RhCu2Al2 (P3m1)

RhCu2Al2 was derived from PtCu2Al2 (P3m1; itself made from Cu2Al3 by substitution) by replacing Pt by Rh.

We optimised the atoms and lattice with plane-wave r2SCAN in our DFT code, keeping the symmetry. For comparison we relaxed it with the hybrid HSE06 (our DFT code), PBEsol (our DFT code) and the machine-learned potential PET-MAD-S 1.6.

Computing times, on virtual CPUs of a shared AMD EPYC server
Method | k-points | One run
r2SCAN (our DFT code) | 11×11×8 | 59 s on 1 CPU
r2SCAN (VASP) | 11×11×8 | not given
PBEsol (our DFT code) | 11×11×8 | 42 s on 1 CPU
MS2 (VASP) | 11×11×8 | not given
TASK (VASP) | 11×11×8 | not given
HSE06 (our DFT code) | 9×9×7 | 64 s on 4 CPUs
PET-MAD-S 1.6 | n/a | 1.7 s on 1 CPU
One run is the wall time to compute the 5-atom cell from scratch, at fixed geometry with those k-points, plus any analysis of its bands, orbitals and charges, which differs between methods.

A machine-learned potential finds that this structure, once disturbed, distorts and gains at least 10 meV per atom. HSE06 tends to make a metal's bands too wide and its moments too large, so a GGA is often nearer to measurement. The density of states is a broadened average over interpolated bands, and can be 20% or more from the value at the Fermi level itself.

Property | r2SCAN | HSE06 | PBEsol | PET-MAD-S 1.6
Formation energy (eV/atom) | −0.386 | −0.443 | −0.357 | −0.394
Volume per atom (Å³) | 14.33 | 14.54 | 14.19 | 14.29
Bulk modulus (GPa) | n/a | n/a | 139 | 133
Density of states at E_F (states/eV per atom) | 0.41 | 0.36 | 0.42 | n/a
Shear modulus (GPa) | n/a | n/a | 50 | 52
Debye temperature from elasticity (K) | n/a | n/a | 380 | 387
Highest phonon at Γ (cm⁻¹) | n/a | n/a | 377 | 378

It has no band gap in r2SCAN. It has none in HSE06 either.

At 0 K, PBEsol finds no imaginary vibration at the zone centre, though PET-MAD-S 1.6 finds it unstable, with imaginary vibration in a supercell of 40 atoms (down to 63i cm⁻¹).

Trigonal, P3m1 (No. 156), with a = 4.014 Å, c = 5.137 Å
Al 1c (2/3, 1/3, 0.820), 1a (0, 0, 0.425)
Cu 1a (0, 0, 0.945), 1b (1/3, 2/3, 0.157)
Rh 1b (1/3, 2/3, 0.653)